Relaxed structures: Cr3Si

Biaxial strain was applied to Cr3Si in the (110) plane. Positive strain is tensile. The atoms and the rest of the lattice relaxed, so that the only stress is the imposed one.

Cr3Si (Fm-3m), spin-polarized, relaxed in PBEsol (GPAW):
{"group": "Fm-3m", "cell": {"a": 5.651}, "sites": [["Cr", "4b", 0, 0, 0.5], ["Cr", "8c", 0.25, 0.25, 0.25], ["Si", "4a", 0, 0, 0]]}

Cr3Si (Fm-3m), spin-polarized, relaxed in MS2 (VASP) (doubtful):
{"group": "Fm-3m", "cell": {"a": 5.705}, "sites": [["Cr", "4b", 0, 0, 0.5], ["Cr", "8c", 0.25, 0.25, 0.25], ["Si", "4a", 0, 0, 0]]}

Cr3Si (Fm-3m), +1% biaxial strain in the (110) plane, spin-polarized, relaxed in PBEsol (GPAW):
{"group": "Immm", "cell": {"a": 3.965, "b": 4.036, "c": 5.707}, "sites": [["Cr", "2c", 0, 0, 0.5], ["Cr", "4j", 0, 0.5, 0.2493], ["Si", "2a", 0, 0, 0]]}

Cr3Si (Fm-3m), +1% biaxial strain in the (110) plane, spin-polarized, relaxed in PBE (VASP) (doubtful):
{"group": "Immm", "cell": {"a": 4.019, "b": 4.089, "c": 5.782}, "sites": [["Cr", "2c", 0, 0, 0.5], ["Cr", "4j", 0, 0.5, 0.2493], ["Si", "2a", 0, 0, 0]]}

Cr3Si (Fm-3m), +1% biaxial strain in the (110) plane, spin-polarized, relaxed in MS2 (VASP) (doubtful):
{"group": "Immm", "cell": {"a": 4.009, "b": 4.075, "c": 5.762}, "sites": [["Cr", "2c", 0, 0, 0.5], ["Cr", "4j", 0, 0.5, 0.2496], ["Si", "2a", 0, 0, 0]]}

Cr3Si (Fm-3m), +2% biaxial strain in the (110) plane, spin-polarized, relaxed in PBEsol (GPAW) (doubtful):
{"group": "Immm", "cell": {"a": 3.937, "b": 4.076, "c": 5.764}, "sites": [["Cr", "2c", 0, 0, 0.5], ["Cr", "4j", 0, 0.5, 0.2485], ["Si", "2a", 0, 0, 0]]}

Cr3Si (Fm-3m), +2% biaxial strain in the (110) plane, spin-polarized, relaxed in PBE (VASP) (doubtful):
{"group": "Immm", "cell": {"a": 3.987, "b": 4.129, "c": 5.84}, "sites": [["Cr", "2c", 0, 0, 0.5], ["Cr", "4j", 0, 0.5, 0.2485], ["Si", "2a", 0, 0, 0]]}

Cr3Si (Fm-3m), +2% biaxial strain in the (110) plane, spin-polarized, relaxed in MS2 (VASP) (doubtful):
{"group": "Immm", "cell": {"a": 3.984, "b": 4.115, "c": 5.819}, "sites": [["Cr", "2c", 0, 0, 0.5], ["Cr", "4j", 0, 0.5, 0.2491], ["Si", "2a", 0, 0, 0]]}

Cr3Si (Fm-3m), +3% biaxial strain in the (110) plane, spin-polarized, relaxed in PBEsol (GPAW) (doubtful):
{"group": "Immm", "cell": {"a": 3.909, "b": 4.116, "c": 5.82}, "sites": [["Cr", "2c", 0, 0, 0.5], ["Cr", "4j", 0, 0.5, 0.2479], ["Si", "2a", 0, 0, 0]]}

Cr3Si (Fm-3m), +3% biaxial strain in the (110) plane, spin-polarized, relaxed in PBE (VASP) (doubtful):
{"group": "Immm", "cell": {"a": 3.955, "b": 4.17, "c": 5.897}, "sites": [["Cr", "2c", 0, 0, 0.5], ["Cr", "4j", 0, 0.5, 0.2477], ["Si", "2a", 0, 0, 0]]}

Cr3Si (Fm-3m), +3% biaxial strain in the (110) plane, spin-polarized, relaxed in MS2 (VASP) (doubtful):
{"group": "Immm", "cell": {"a": 3.958, "b": 4.155, "c": 5.877}, "sites": [["Cr", "2c", 0, 0, 0.5], ["Cr", "4j", 0, 0.5, 0.2486], ["Si", "2a", 0, 0, 0]]}

Cr3Si (Fm-3m), +3% biaxial strain in the (110) plane, other dimensions held, spin-polarized, relaxed in PBEsol (GPAW) (doubtful):
{"group": "Immm", "cell": {"a": 3.996, "b": 4.116, "c": 5.82}, "sites": [["Cr", "2c", 0, 0, 0.5], ["Cr", "4j", 0, 0.5, 0.2488], ["Si", "2a", 0, 0, 0]]}

Cr3Si (Fm-3m), +3% biaxial strain in the (110) plane, other dimensions held, spin-polarized, relaxed in PBE (VASP) (doubtful):
{"group": "Immm", "cell": {"a": 4.048, "b": 4.17, "c": 5.897}, "sites": [["Cr", "2c", 0, 0, 0.5], ["Cr", "4j", 0, 0.5, 0.2487], ["Si", "2a", 0, 0, 0]]}

Cr3Si (Fm-3m), +3% biaxial strain in the (110) plane, other dimensions held, spin-polarized, relaxed in MS2 (VASP) (doubtful):
{"group": "Immm", "cell": {"a": 4.034, "b": 4.155, "c": 5.877}, "sites": [["Cr", "2c", 0, 0, 0.5], ["Cr", "4j", 0, 0.5, 0.2492], ["Si", "2a", 0, 0, 0]]}
